Relaxed structures: Al2Cu

The crystal structure of Al2Cu was changed from I4/mcm to I41/amd or I4/mmm. The composition was held, and the atoms and the lattice relaxed within each structure's symmetry.

Al2Cu (I4/mcm), relaxed in r2SCAN-L (VASP):
{"group": "I4/mcm", "cell": {"a": 5.998, "c": 4.812}, "sites": [["Al", "8h", 0.1581, 0.3419, 0.5], ["Cu", "4a", 0, 0, 0.25]]}

Al2Cu (I41/amd), unstable to distortion according to a learned potential, relaxed in r2SCAN (VASP):
{"group": "I4_1/amd", "origin": 2, "cell": {"a": 2.785, "c": 22.859}, "sites": [["Al", "8e", 0, 0.25, 0.8024], ["Cu", "4b", 0, 0.25, 0.375]]}

Al2Cu (I41/amd), unstable to distortion according to a learned potential, relaxed in PBEsol (VASP):
{"group": "I4_1/amd", "origin": 2, "cell": {"a": 2.783, "c": 22.902}, "sites": [["Al", "8e", 0, 0.25, 0.3023], ["Cu", "4a", 0, 0.25, 0.875]]}

Al2Cu (I41/amd), unstable to distortion according to a learned potential, relaxed in r2SCAN-L (VASP):
{"group": "I4_1/amd", "origin": 2, "cell": {"a": 2.783, "c": 22.925}, "sites": [["Al", "8e", 0, 0.25, 0.3019], ["Cu", "4a", 0, 0.25, 0.875]]}

Al2Cu (I4/mmm), unstable to distortion according to a learned potential, relaxed in r2SCAN (VASP):
{"group": "I4/mmm", "cell": {"a": 2.764, "c": 11.129}, "sites": [["Al", "4e", 0, 0, 0.3453], ["Cu", "2a", 0, 0, 0]]}

Al2Cu (I4/mmm), unstable to distortion according to a learned potential, relaxed in r2SCAN-L (VASP):
{"group": "I4/mmm", "cell": {"a": 2.757, "c": 11.201}, "sites": [["Al", "4e", 0, 0, 0.3439], ["Cu", "2a", 0, 0, 0]]}

Al2Cu (I4/mmm), unstable to distortion according to a learned potential, relaxed in HSE06 (VASP):
{"group": "I4/mmm", "cell": {"a": 2.757, "c": 11.519}, "sites": [["Al", "4e", 0, 0, 0.3447], ["Cu", "2a", 0, 0, 0]]}
